Relaxed structures: La2PtAuAl6

Hydrostatic pressure was applied to La2PtAuAl6. The atoms and the lattice relaxed at each pressure.

La2PtAuAl6 (Cm), at 1 GPa, relaxed in PBEsol (GPAW):
{"group": "Cm", "cell": {"a": 11.584, "b": 4.324, "c": 8.659, "beta": 111.93}, "sites": [["Al", "2a", 0.0969, 0.5, 0.2976], ["Al", "2a", 0.1027, 0.5, 0.802], ["Al", "2a", 0.2484, 0.5, 0.6226], ["Al", "2a", 0.2511, 0, 0.3711], ["Al", "2a", 0.2528, 0, 0.8813], ["Al", "2a", 0.2553, 0.5, 0.1289], ["Au", "2a", 0.3716, 0, 0.6854], ["La", "2a", 0.0096, 0, 0.5035], ["La", "2a", 0.0099, 0, 0.006], ["Pt", "2a", 0.3697, 0, 0.1857]]}

La2PtAuAl6 (Cm), at 2 GPa, relaxed in PBEsol (GPAW):
{"group": "Cm", "cell": {"a": 11.554, "b": 4.308, "c": 8.627, "beta": 111.91}, "sites": [["Al", "2a", 0.0972, 0.5, 0.2977], ["Al", "2a", 0.1029, 0.5, 0.8021], ["Al", "2a", 0.2483, 0.5, 0.6225], ["Al", "2a", 0.2509, 0, 0.3711], ["Al", "2a", 0.2526, 0, 0.8811], ["Al", "2a", 0.255, 0.5, 0.1287], ["Au", "2a", 0.3718, 0, 0.6855], ["La", "2a", 0.0096, 0, 0.5035], ["La", "2a", 0.0098, 0, 0.0059], ["Pt", "2a", 0.37, 0, 0.1858]]}

La2PtAuAl6 (Cm), at 4 GPa, relaxed in PBEsol (GPAW):
{"group": "Cm", "cell": {"a": 11.496, "b": 4.278, "c": 8.568, "beta": 111.86}, "sites": [["Al", "2a", 0.0977, 0.5, 0.298], ["Al", "2a", 0.1031, 0.5, 0.8022], ["Al", "2a", 0.248, 0.5, 0.6225], ["Al", "2a", 0.2506, 0, 0.3711], ["Al", "2a", 0.2522, 0, 0.8807], ["Al", "2a", 0.2545, 0.5, 0.1284], ["Au", "2a", 0.3723, 0, 0.6858], ["La", "2a", 0.0094, 0, 0.5034], ["La", "2a", 0.0097, 0, 0.0059], ["Pt", "2a", 0.3705, 0, 0.186]]}
